Relaxed structures from a DFT study of Hf on Zr's site in ZrSiO4 (I41/amd)

They can include metastable forms and reference structures, such as a clean host or a free molecule. Learned potentials proposed many of the starting structures, and made any amorphous part.

A periodic cell (HfO64Si16Zr15), relaxed in DD-RSH-CAM:
96
Lattice="6.6226 -6.6226 5.988 6.6226 6.6226 5.988 -6.6226 -6.6226 5.988" pbc="T T T"
O -1.208 -1.656 2.666
O 1.208 -1.656 2.665
Si 0 -1.657 3.742
Zr 3.311 1.655 3.744
O 3.311 -2.865 4.163
O 3.311 -0.448 4.163
O 0 -2.865 4.819
O -0.001 -0.449 4.819
Zr 0.001 -4.969 5.239
Si 3.313 -1.656 5.239
O -4.519 -4.967 5.659
O -2.103 -4.967 5.659
O 2.103 -4.968 5.66
O 4.52 -4.968 5.66
O 2.103 1.654 5.66
O 4.52 1.654 5.66
O 2.106 -1.656 6.317
O 4.523 -1.657 6.312
Si -3.311 -4.968 6.735
Si 3.311 -4.968 6.736
Zr 0.002 -1.657 6.737
Hf 6.622 -1.656 6.737
Si 3.312 1.655 6.736
Zr 6.622 4.966 6.736
O 0 -6.176 7.156
O 6.623 -6.173 7.154
O 0 -3.759 7.157
O 6.623 -3.756 7.158
O 6.623 0.443 7.158
O 6.624 2.861 7.154
O -3.311 -6.176 7.812
O 3.312 -6.177 7.812
O -3.311 -3.76 7.812
O 3.312 -3.759 7.812
O 3.312 0.446 7.812
O 3.312 2.863 7.812
Zr -3.311 -8.279 8.235
Zr 3.31 -8.279 8.231
Si 0 -4.968 8.233
Si 6.623 -4.966 8.232
Zr 3.312 -1.657 8.232
Si 6.623 1.653 8.231
O -1.208 -8.279 8.654
O 1.209 -8.28 8.655
O -1.208 -1.656 8.653
O 1.208 -1.657 8.654
O 5.414 -1.657 8.653
O 7.832 -1.657 8.652
O -1.208 -4.968 9.309
O 1.208 -4.968 9.31
O 5.415 -4.968 9.309
O 7.831 -4.969 9.308
O 5.416 1.656 9.309
O 7.83 1.655 9.308
Si 0 -8.28 9.73
Zr 3.311 -4.968 9.728
Si 0 -1.656 9.729
Si 6.623 -1.657 9.728
Zr 3.312 1.655 9.728
Zr 9.933 1.655 9.731
O 3.313 -9.487 10.151
O 3.312 -7.072 10.151
O 3.312 -2.865 10.151
O 9.934 -2.865 10.151
O 3.312 -0.448 10.151
O 9.934 -0.447 10.151
O 0 -9.487 10.808
O 0 -7.071 10.807
O 0 -2.865 10.806
O 6.622 -2.865 10.805
O 0.001 -0.448 10.806
O 6.622 -0.449 10.805
Zr 0 -11.59 11.227
Si 3.31 -8.279 11.228
Zr 0 -4.968 11.228
Zr 6.625 -4.967 11.226
Si 3.312 -1.656 11.226
Si 9.934 -1.656 11.226
O 2.104 -4.968 11.647
O 4.52 -4.968 11.647
O 2.1 -8.28 12.302
O 4.517 -8.279 12.306
O 2.104 -1.656 12.303
O 4.52 -1.657 12.303
O 8.726 -1.656 12.302
O 11.143 -1.656 12.302
Si 3.311 -4.968 12.724
Zr 6.625 -1.657 12.724
O 6.622 -6.176 13.145
O 6.622 -3.76 13.145
O 3.311 -6.176 13.8
O 3.311 -3.76 13.8
Zr 3.31 -8.28 14.223
Si 6.623 -4.968 14.221
O 5.414 -4.968 15.297
O 7.831 -4.967 15.298

A periodic cell (HfO64Si16Zr15, charge +1, net moment 1 μB), relaxed in DD-RSH-CAM:
96
Lattice="6.6226 -6.6226 5.988 6.6226 6.6226 5.988 -6.6226 -6.6226 5.988" pbc="T T T"
O -1.204 -1.652 2.671
O 1.205 -1.652 2.671
Zr 3.305 1.658 3.742
Si 0 -1.66 3.752
O 3.314 -2.863 4.164
O 3.326 -0.446 4.159
O 0 -2.869 4.824
O 0 -0.458 4.832
Zr 0 -4.966 5.238
Si 3.329 -1.653 5.237
O -4.523 -4.968 5.664
O -2.101 -4.968 5.659
O 2.102 -4.968 5.659
O 4.524 -4.968 5.664
O 2.112 1.655 5.66
O 4.534 1.654 5.663
O 2.131 -1.659 6.326
O 4.577 -1.621 6.274
Si -3.311 -4.964 6.737
Si 3.311 -4.964 6.737
Zr 0 -1.662 6.731
Si 3.319 1.654 6.738
Hf 6.623 -1.705 6.825
Zr 6.623 4.99 6.758
O 6.623 0.439 7.121
O 0.001 -6.192 7.171
O 6.623 -6.175 7.167
O 0 -3.764 7.163
O 6.623 -3.762 7.181
O 6.623 2.869 7.162
O -3.306 -6.172 7.816
O 3.306 -6.172 7.816
O -3.322 -3.751 7.81
O 3.322 -3.751 7.81
O 3.318 0.444 7.812
O 3.324 2.864 7.812
Zr -3.337 -8.28 8.231
Zr 3.338 -8.281 8.231
Si 0 -4.975 8.237
Zr 3.3 -1.65 8.24
Si 6.623 1.632 8.222
Si 6.623 -4.974 8.252
O -1.224 -8.322 8.655
O 1.225 -8.323 8.655
O 5.42 -1.666 8.658
O 7.826 -1.666 8.658
O -1.207 -1.646 8.652
O 1.208 -1.646 8.652
O -1.2 -4.966 9.329
O 1.2 -4.965 9.329
O 5.415 -4.975 9.323
O 7.831 -4.975 9.323
O 5.417 1.639 9.302
O 7.829 1.639 9.302
Si 0 -8.441 9.652
Zr 3.319 -4.964 9.73
Si 6.623 -1.663 9.742
Si 0 -1.625 9.72
Zr 3.314 1.658 9.73
Zr 9.932 1.658 9.73
O 3.298 -7.068 10.146
O 3.308 -0.449 10.148
O 9.939 -0.449 10.148
O 3.31 -9.486 10.152
O 3.299 -2.861 10.152
O 9.947 -2.861 10.152
O 0 -7.077 10.706
O 0 -9.499 10.833
O 6.623 -2.869 10.814
O 0 -2.827 10.81
O 6.623 -0.454 10.811
O 0 -0.433 10.807
Zr 0 -11.615 11.231
Si 3.295 -8.275 11.225
Zr 6.623 -4.981 11.241
Zr 0.001 -4.823 11.239
Si 3.306 -1.653 11.229
Si 9.94 -1.654 11.229
O 4.511 -4.967 11.648
O 2.089 -4.969 11.651
O 4.492 -8.281 12.314
O 2.046 -8.244 12.262
O 2.096 -1.651 12.306
O 4.516 -1.654 12.303
O 8.73 -1.655 12.303
O 11.151 -1.651 12.306
Si 3.305 -4.968 12.726
Zr 6.623 -1.66 12.689
O 6.623 -6.181 13.144
O 6.623 -3.759 13.148
O 3.305 -6.178 13.8
O 3.299 -3.758 13.8
Zr 3.323 -8.272 14.228
Si 6.623 -4.974 14.22
O 5.416 -4.963 15.298
O 7.83 -4.963 15.298
